Relaxed structures: Al3BNP3

Films of Al3BNP3 with (010) faces were cut to different thicknesses. Each has the bulk's composition, and bare surfaces. Indices refer to the conventional cell of the ordered crystal (Cm). The in-plane lattice was held at the bulk's, and all atoms relaxed.

Al3BNP3 (Cm), relaxed in r2SCAN+D4:
{"group": "Cm", "cell": {"a": 11.661, "b": 3.496, "c": 6.155, "beta": 99.01}, "sites": [["Al", "2a", 0.2454, 0.5, 0.2621], ["Al", "2a", 0.2756, 0, 0.7329], ["Al", "2a", 0.4902, 0.5, 0.9497], ["B", "2a", 0.4926, 0, 0.5518], ["N", "2a", 0.4422, 0, 0.7815], ["P", "2a", 0.1675, 0.5, 0.5724], ["P", "2a", 0.1898, 0, 0.0411], ["P", "2a", 0.4466, 0.5, 0.3585]]}

The (010) surface of Al3BNP3 (Cm), 3.5 Å film, relaxed in HSE06:
16
Lattice="6.163 0.0037 0 -1.8218 11.5294 0 0 0 14.7453" pbc="T T F"
P 5.452 3.367 5.925
P 3.236 6.606 6.141
P 1.277 9.972 6.517
Al 5.237 5.529 6.708
B 1.791 5.865 7.19
Al 3.066 8.657 7.164
Al 0.97 2.52 7.281
N 0.502 6.502 7.272
N 1.413 0.738 7.473
Al 0.059 8.285 7.465
B 2.702 0.1 7.556
Al 3.977 2.892 7.581
Al 4.326 11.294 8.037
P 2.188 4.207 8.228
P 4.147 0.841 8.604
P 4.541 9.132 8.82

The (010) surface of Al3BNP3 (Cm), 3.5 Å film, relaxed in PBEsol:
16
Lattice="6.1552 -0.0001 0 -1.8265 11.5354 0 0 0 14.7453" pbc="T T F"
P 5.453 3.374 5.894
P 3.229 6.608 6.148
P 1.28 9.98 6.513
Al 5.214 5.515 6.747
B 1.79 5.867 7.203
Al 3.056 8.651 7.197
Al 0.955 2.527 7.287
N 0.497 6.503 7.298
N 1.411 0.735 7.447
B 2.703 0.099 7.542
Al 3.97 2.883 7.548
Al 0.041 8.294 7.459
Al 4.301 11.283 7.998
P 2.193 4.213 8.232
P 4.142 0.84 8.598
P 4.54 9.142 8.851

The (010) surface of Al3BNP3 (Cm), 3.5 Å film, relaxed in r2SCAN:
16
Lattice="6.1773 0.0005 0 -1.832 11.5455 0 0 0 14.7453" pbc="T T F"
P 5.464 3.37 5.931
P 3.243 6.613 6.146
P 1.275 9.981 6.52
Al 5.244 5.533 6.704
B 1.791 5.872 7.19
Al 3.072 8.67 7.158
Al 0.971 2.522 7.281
N 0.497 6.51 7.271
N 1.413 0.737 7.474
Al 0.055 8.295 7.464
B 2.707 0.099 7.556
Al 3.988 2.897 7.587
Al 4.328 11.306 8.042
P 2.191 4.208 8.225
P 4.159 0.84 8.599
P 4.548 9.143 8.815

The (010) surface of Al3BNP3 (Cm), 3.5 Å film, relaxed in r2SCAN+D4:
16
Lattice="6.1545 -0.0001 0 -1.8263 11.5172 0 0 0 14.7453" pbc="T T F"
P 5.441 3.355 5.926
P 3.229 6.596 6.129
P 1.271 9.961 6.513
Al 5.222 5.517 6.697
B 1.786 5.858 7.187
Al 3.063 8.646 7.152
Al 0.966 2.519 7.283
N 0.493 6.494 7.271
N 1.406 0.736 7.475
Al 0.053 8.278 7.463
B 2.7 0.1 7.558
Al 3.976 2.888 7.594
Al 4.309 11.276 8.048
P 2.184 4.203 8.232
P 4.142 0.838 8.617
P 4.527 9.113 8.82

The (010) surface of Al3BNP3 (Cm), 5.2 Å film, relaxed in HSE06:
24
Lattice="6.163 0.0037 0 -1.8218 11.5294 0 0 0 16.4907" pbc="T T F"
P 5.374 3.536 6.076
P 0.934 9.669 6.198
P 3.014 6.351 6.469
Al 2.93 8.647 6.619
Al 1.192 2.563 6.701
N 1.453 0.753 6.807
Al -0.837 5.72 6.858
B 0.816 11.524 6.913
Al 0.337 0.126 8.245
P 4.065 0.679 8.245
Al 4.419 3.023 8.245
P 2.264 3.94 8.245
B 1.955 5.951 8.245
N 0.392 6.45 8.245
Al 0.347 8.439 8.245
P 4.397 9.376 8.245
Al -0.837 5.72 9.633
B 0.816 11.524 9.578
N 1.453 0.753 9.684
Al 1.192 2.563 9.79
Al 2.93 8.647 9.871
P 3.014 6.351 10.022
P 0.934 9.669 10.293
P 5.374 3.536 10.415

The (010) surface of Al3BNP3 (Cm), 5.2 Å film, relaxed in PBEsol:
24
Lattice="6.1552 -0.0001 0 -1.8265 11.5354 0 0 0 16.4907" pbc="T T F"
P 5.353 3.531 6.064
P 0.913 9.673 6.195
P 2.992 6.337 6.465
Al 2.918 8.644 6.625
Al 1.187 2.573 6.709
N 1.458 0.755 6.795
Al -0.844 5.724 6.86
B 0.812 11.52 6.914
Al 0.343 0.135 8.245
P 4.062 0.669 8.245
Al 4.426 3.027 8.245
P 2.267 3.96 8.245
B 1.946 5.965 8.245
N 0.401 6.453 8.245
Al 0.362 8.44 8.245
P 4.399 9.377 8.245
Al -0.844 5.724 9.631
B 0.812 11.52 9.576
N 1.458 0.755 9.696
Al 1.187 2.573 9.782
Al 2.918 8.644 9.866
P 2.992 6.337 10.025
P 0.913 9.673 10.296
P 5.353 3.531 10.427

The (010) surface of Al3BNP3 (Cm), 5.2 Å film, relaxed in r2SCAN:
24
Lattice="6.1773 0.0005 0 -1.832 11.5455 0 0 0 16.4907" pbc="T T F"
P 5.387 3.54 6.077
P 0.937 9.679 6.197
P 3.025 6.363 6.459
Al 2.937 8.657 6.614
Al 1.19 2.564 6.696
N 1.453 0.753 6.806
Al -0.842 5.729 6.852
B 0.807 11.537 6.905
Al 0.332 0.126 8.245
P 4.078 0.679 8.245
Al 4.424 3.024 8.245
P 2.264 3.933 8.245
B 1.96 5.954 8.245
N 0.389 6.462 8.245
Al 0.338 8.453 8.245
P 4.4 9.388 8.245
Al -0.842 5.729 9.638
B 0.807 11.537 9.586
N 1.453 0.753 9.685
Al 1.19 2.564 9.795
Al 2.937 8.657 9.876
P 3.025 6.363 10.031
P 0.937 9.679 10.294
P 5.387 3.54 10.414

The (010) surface of Al3BNP3 (Cm), 5.2 Å film, relaxed in r2SCAN+D4:
24
Lattice="6.1545 -0.0001 0 -1.8263 11.5172 0 0 0 16.4907" pbc="T T F"
P 5.363 3.53 6.075
P 0.928 9.653 6.195
P 3.011 6.344 6.458
Al 2.928 8.636 6.611
Al 1.187 2.56 6.693
N 1.445 0.751 6.805
Al -0.838 5.717 6.851
B 0.804 11.507 6.905
Al 0.329 0.128 8.245
P 4.064 0.676 8.245
Al 4.412 3.017 8.245
P 2.257 3.925 8.245
B 1.954 5.939 8.245
N 0.385 6.446 8.245
Al 0.339 8.433 8.245
P 4.382 9.365 8.245
Al -0.838 5.717 9.639
B 0.804 11.507 9.586
N 1.445 0.751 9.685
Al 1.187 2.56 9.798
Al 2.928 8.636 9.88
P 3.011 6.344 10.033
P 0.928 9.653 10.296
P 5.363 3.53 10.416

The (010) surface of Al3BNP3 (Cm), 7.0 Å film, relaxed in HSE06:
32
Lattice="6.163 0.0037 0 -1.8218 11.5294 0 0 0 18.236" pbc="T T F"
P 5.335 3.538 5.887
P 0.988 9.712 6.173
P 3.071 6.387 6.566
Al 1.033 2.525 6.769
Al 2.964 8.7 6.76
N 1.404 0.741 7.006
Al -0.84 5.625 6.962
B 0.793 11.503 7.037
Al 4.222 2.952 7.885
Al 0.38 8.411 8.099
P 2.144 3.887 8.234
B 1.923 5.919 8.214
N 0.412 6.451 8.175
P 3.97 0.661 8.304
Al 0.311 0.128 8.383
P 4.449 9.358 8.387
P 5.36 3.594 9.849
Al -0.6 5.893 9.853
P 3.059 6.426 9.932
B 2.834 0.154 10.022
P 1.233 9.652 10.002
N 1.323 0.686 10.061
Al 1.291 2.646 10.137
Al 3.311 8.717 10.351
B 1.704 5.738 11.199
N 0.493 6.506 11.23
Al -1.751 11.389 11.274
Al 3.875 2.935 11.476
Al 0.122 8.289 11.467
P 3.981 0.623 11.67
P 1.899 3.947 12.063
P 4.424 9.303 12.349

The (010) surface of Al3BNP3 (Cm), 7.0 Å film, relaxed in PBEsol:
32
Lattice="6.1552 -0.0001 0 -1.8265 11.5354 0 0 0 18.236" pbc="T T F"
P 5.325 3.544 5.855
P 0.965 9.71 6.172
P 3.062 6.38 6.6
Al 1.024 2.542 6.778
Al 2.95 8.706 6.791
N 1.399 0.744 6.987
Al -0.841 5.608 6.996
B 0.78 11.5 7.025
Al 4.217 2.95 7.855
Al 0.385 8.406 8.105
P 2.147 3.901 8.246
B 1.918 5.923 8.241
N 0.422 6.45 8.195
P 3.965 0.654 8.281
Al 0.299 0.136 8.372
P 4.448 9.361 8.417
P 5.361 3.593 9.819
Al -0.614 5.904 9.864
B 2.831 0.155 9.995
N 1.335 0.683 10.041
P 3.051 6.422 9.955
P 1.233 9.669 9.99
Al 1.298 2.639 10.131
Al 3.303 8.717 10.381
B 1.694 5.732 11.211
N 0.486 6.511 11.249
Al -1.755 11.376 11.24
Al 3.864 2.938 11.445
Al 0.111 8.309 11.458
P 3.976 0.612 11.636
P 1.878 3.942 12.064
P 4.412 9.312 12.381

The (010) surface of Al3BNP3 (Cm), 7.0 Å film, relaxed in r2SCAN:
32
Lattice="6.1773 0.0005 0 -1.832 11.5455 0 0 0 18.236" pbc="T T F"
P 5.346 3.54 5.896
P 0.987 9.725 6.17
P 3.075 6.398 6.553
Al 2.966 8.709 6.743
Al 1.037 2.527 6.761
Al -0.846 5.64 6.946
N 1.405 0.741 7.004
B 0.79 11.522 7.03
Al 4.234 2.957 7.897
Al 0.372 8.424 8.094
P 2.147 3.882 8.232
B 1.924 5.92 8.206
N 0.406 6.458 8.173
P 3.986 0.662 8.295
Al 0.309 0.124 8.379
P 4.452 9.367 8.37
P 5.368 3.595 9.867
Al -0.607 5.896 9.857
P 3.07 6.435 9.941
B 2.84 0.147 10.03
P 1.231 9.655 10.004
N 1.322 0.686 10.063
Al 1.288 2.651 10.142
Al 3.318 8.73 10.339
B 1.706 5.749 11.206
N 0.489 6.514 11.232
Al -1.762 11.413 11.29
Al 3.882 2.936 11.493
Al 0.121 8.3 11.475
P 3.991 0.625 11.683
P 1.903 3.952 12.066
P 4.43 9.312 12.34

The (010) surface of Al3BNP3 (Cm), 7.0 Å film, relaxed in r2SCAN+D4:
32
Lattice="6.1545 -0.0001 0 -1.8263 11.5172 0 0 0 18.236" pbc="T T F"
P 5.325 3.531 5.891
P 0.98 9.699 6.169
P 3.062 6.38 6.553
Al 2.958 8.688 6.744
Al 1.034 2.522 6.761
Al -0.843 5.627 6.946
N 1.398 0.739 7.005
B 0.786 11.491 7.031
Al 4.22 2.948 7.892
Al 0.372 8.404 8.094
P 2.138 3.872 8.235
B 1.919 5.906 8.208
N 0.402 6.443 8.175
P 3.973 0.659 8.296
Al 0.305 0.126 8.382
P 4.434 9.344 8.376
P 5.347 3.586 9.86
Al -0.609 5.884 9.854
P 3.06 6.418 9.94
B 2.832 0.147 10.028
P 1.225 9.631 10.001
N 1.315 0.685 10.061
Al 1.285 2.645 10.142
Al 3.306 8.707 10.344
B 1.699 5.732 11.205
N 0.484 6.497 11.231
Al -1.756 11.385 11.29
Al 3.871 2.93 11.492
Al 0.12 8.28 11.475
P 3.975 0.622 11.683
P 1.893 3.94 12.067
P 4.411 9.289 12.345

The (010) surface of Al3BNP3 (Cm), 8.7 Å film, relaxed in HSE06:
40
Lattice="6.163 0.0037 0 -1.8218 11.5294 0 0 0 19.9814" pbc="T T F"
P 5.305 3.542 5.981
P 0.937 9.72 6.132
P 3.017 6.362 6.619
Al 2.902 8.676 6.618
Al 1.043 2.522 6.75
N 1.422 0.75 7.001
B 0.792 11.503 7.032
Al 5.266 5.622 7.07
Al 4.256 2.956 8.02
Al 0.346 8.404 8.085
P 4.425 9.371 8.146
P 2.163 3.898 8.174
P 3.994 0.641 8.337
B 1.913 5.905 8.3
N 0.373 6.447 8.302
Al 0.329 0.113 8.398
B 2.812 0.12 9.991
N 1.33 0.687 9.991
Al 1.377 2.623 9.991
P 5.398 3.589 9.991
Al -0.521 5.928 9.991
P 2.957 6.389 9.991
Al 3.209 8.702 9.991
P 1.108 9.59 9.991
Al 0.329 0.113 11.584
P 3.994 0.641 11.645
B 1.913 5.905 11.681
N 0.373 6.447 11.68
P 2.163 3.898 11.807
P 4.425 9.371 11.836
Al 0.346 8.404 11.896
Al 4.256 2.956 11.962
Al 5.266 5.622 12.912
B 0.792 11.503 12.949
N 1.422 0.75 12.98
Al 1.043 2.522 13.231
P 3.017 6.362 13.363
Al 2.902 8.676 13.364
P 0.937 9.72 13.849
P 5.305 3.542 14.001

The (010) surface of Al3BNP3 (Cm), 8.7 Å film, relaxed in PBEsol:
40
Lattice="6.1552 -0.0001 0 -1.8265 11.5354 0 0 0 19.9814" pbc="T T F"
P 5.283 3.536 5.966
P 0.913 9.729 6.131
P 3.001 6.353 6.633
Al 2.885 8.68 6.631
Al 1.03 2.535 6.766
N 1.423 0.754 6.998
B 0.784 11.501 7.037
Al 5.249 5.606 7.088
Al 4.254 2.953 8.018
Al 0.361 8.401 8.087
P 4.431 9.371 8.145
P 2.164 3.915 8.18
P 3.992 0.631 8.339
B 1.903 5.91 8.311
N 0.378 6.445 8.308
Al 0.324 0.118 8.402
B 2.809 0.116 9.991
N 1.34 0.683 9.991
Al 1.385 2.62 9.991
P 5.397 3.588 9.991
Al -0.546 5.941 9.991
P 2.948 6.39 9.991
Al 3.202 8.709 9.991
P 1.099 9.604 9.991
Al 0.324 0.118 11.58
P 3.992 0.631 11.642
B 1.903 5.91 11.67
N 0.378 6.445 11.673
P 2.164 3.915 11.802
P 4.431 9.371 11.836
Al 0.361 8.401 11.895
Al 4.254 2.953 11.963
Al 5.249 5.606 12.893
B 0.784 11.501 12.945
N 1.423 0.754 12.984
Al 1.03 2.535 13.215
P 3.001 6.353 13.349
Al 2.885 8.68 13.35
P 0.913 9.729 13.851
P 5.283 3.536 14.016

The (010) surface of Al3BNP3 (Cm), 8.7 Å film, relaxed in r2SCAN:
40
Lattice="6.1773 0.0005 0 -1.832 11.5455 0 0 0 19.9814" pbc="T T F"
P 5.32 3.543 5.979
P 0.938 9.73 6.13
P 3.025 6.373 6.602
Al 2.906 8.686 6.611
Al 1.046 2.524 6.74
N 1.421 0.749 6.995
Al 5.278 5.633 7.047
B 0.785 11.519 7.022
Al 4.267 2.96 8.017
Al 0.336 8.417 8.081
P 4.427 9.382 8.144
P 2.168 3.892 8.171
P 4.007 0.644 8.326
B 1.919 5.907 8.293
N 0.367 6.455 8.296
Al 0.324 0.112 8.393
B 2.817 0.116 9.991
N 1.329 0.687 9.991
Al 1.369 2.629 9.991
P 5.407 3.591 9.991
Al -0.526 5.932 9.991
P 2.964 6.398 9.991
Al 3.212 8.712 9.991
P 1.107 9.593 9.991
Al 0.324 0.112 11.589
P 4.007 0.644 11.655
B 1.919 5.907 11.688
N 0.367 6.455 11.686
P 2.168 3.892 11.811
P 4.427 9.382 11.837
Al 0.336 8.417 11.901
Al 4.267 2.96 11.964
Al 5.278 5.633 12.934
N 1.421 0.749 12.986
B 0.785 11.519 12.959
Al 1.046 2.524 13.241
P 3.025 6.373 13.38
Al 2.906 8.686 13.37
P 0.938 9.73 13.852
P 5.32 3.543 14.002

The (010) surface of Al3BNP3 (Cm), 8.7 Å film, relaxed in r2SCAN+D4:
40
Lattice="6.1545 -0.0001 0 -1.8263 11.5172 0 0 0 19.9814" pbc="T T F"
P 5.296 3.533 5.98
P 0.93 9.705 6.131
P 3.012 6.355 6.605
Al 2.897 8.665 6.611
Al 1.043 2.52 6.742
N 1.414 0.747 6.999
B 0.782 11.489 7.026
Al 5.259 5.619 7.051
Al 4.253 2.952 8.02
Al 0.336 8.395 8.084
P 4.41 9.359 8.147
P 2.159 3.884 8.176
P 3.995 0.64 8.331
B 1.913 5.892 8.297
N 0.363 6.44 8.301
Al 0.321 0.114 8.397
B 2.81 0.115 9.991
N 1.323 0.686 9.991
Al 1.365 2.622 9.991
P 5.386 3.583 9.991
Al -0.533 5.921 9.991
P 2.958 6.382 9.991
Al 3.201 8.691 9.991
P 1.101 9.57 9.991
Al 0.321 0.114 11.585
P 3.995 0.64 11.65
B 1.913 5.892 11.684
N 0.363 6.44 11.681
P 2.159 3.884 11.806
P 4.41 9.359 11.834
Al 0.336 8.395 11.898
Al 4.253 2.952 11.961
Al 5.259 5.619 12.931
N 1.414 0.747 12.983
B 0.782 11.489 12.956
Al 1.043 2.52 13.24
P 3.012 6.355 13.376
Al 2.897 8.665 13.37
P 0.93 9.705 13.85
P 5.296 3.533 14.002
